RbK2VF7 (P4/mbm)

The starting structure is that of Rb3CrF7 (P4/mbm), with Cr replaced by V, and the Rb on one of its sites replaced by K.

Method
VASP relaxed the atoms and the lattice in PBE+U, with PBE PAW potentials (F, K_sv, V_pv, Rb_sv), a 520 eV cutoff, Gaussian smearing of 0.05 eV, U = 3.25 eV on V d and 3×3×4 k-points along the computed cell's own vectors. r2SCAN was run once at that geometry, with no U, from the same starting spins. The spins are collinear and spin–orbit coupling is left out, so no moment has an orbital part. An atom's moment is the part within a sphere round it, so the atoms' moments needn't add up to the cell's. In a test, such moments on V to Ni lay typically 0.2 to 0.4 μB from measured ordered moments. In a test, a search of spin orders like the one below ended with antiparallel spins for three in four known antiferromagnets, and with parallel ones for seven in eight ferromagnets.

Computing times, on virtual CPUs of a shared Intel Xeon server
Method | k-points | Work | Runs | Total CPU time
PBE+U (VASP) | 3×3×4 | 1 cell of 22 atoms, relaxed | 4 | 96 min
r2SCAN (VASP) | 3×3×4 | 1 cell of 22 atoms, fixed geometry | 1 | 72 min
A total includes any relaxation, mostly from another method's geometry, and further runs for band edges, spin states, other properties or references, whose cells and meshes can differ.

The PBE+U formation energy is against the pure elements, each relaxed by the same method but with no U on V. It includes the fitted corrections of Wang et al. (2021) that the Materials Project uses: −0.462 eV for each F and −1.700 eV for each V. In a test on known compounds, such values lay typically 0.05 eV per atom from measured enthalpies, and over 0.18 in one case of ten. It doesn't show whether the crystal is stable against other compounds.

Results
Property | Method and value
Net spin moment of the 22-atom cell | PBE+U gives 2.00 μB, r2SCAN gives 2.01 μB
Formation energy | PBE+U gives −3.128 eV/atom
Volume | PBE+U gives 17.38 Å³ per atom

In PBE+U the state given has parallel spins, and a gap at the computed k-points. Its spins started with sizes of 3 μB on V. The crystal was first relaxed from a start with parallel spins, and one other pattern of signs was then tried at that geometry. The first state is the one given. The other had antiparallel spins that cancel, and lay within 1 meV per atom of V of it, above or below. So small a difference leaves the true order open. The relaxation kept the symmetry of the atoms and their starting spins. Any distortions of under 0.02 Å were then averaged out.

Structure
The crystal is tetragonal (P4/mbm). Its 22-atom cell in POSCAR format:
RbK2VF7
1.0
8.1534 0 0
0 8.1534 0
0 0 5.7513
F K V Rb
14 4 2 2
Direct
0.3859 0.8859 0.7684
0.6141 0.1141 0.7684
0.1141 0.3859 0.7684
0.8859 0.6141 0.7684
0.3859 0.8859 0.2316
0.8859 0.6141 0.2316
0.1141 0.3859 0.2316
0.6141 0.1141 0.2316
0 0 0.5
0.5 0.5 0.5
0.8359 0.3359 0
0.3359 0.1641 0
0.6641 0.8359 0
0.1641 0.6641 0
0.1944 0.6944 0.5
0.6944 0.8056 0.5
0.3056 0.1944 0.5
0.8056 0.3056 0.5
0 0.5 0
0.5 0 0
0.5 0.5 0
0 0 0

Spin moments in μB, in the same order of atoms:
PBE+U: −0.01 −0.01 −0.01 −0.01 −0.01 −0.01 −0.01 −0.01 0.00 0.00 0.01 0.01 0.01 0.01 0.00 0.00 0.00 0.00 0.98 0.98 0.00 0.00
r2SCAN: −0.01 −0.01 −0.01 −0.01 −0.01 −0.01 −0.01 −0.01 0.00 0.00 0.01 0.01 0.01 0.01 0.00 0.00 0.00 0.00 0.96 0.96 0.00 0.00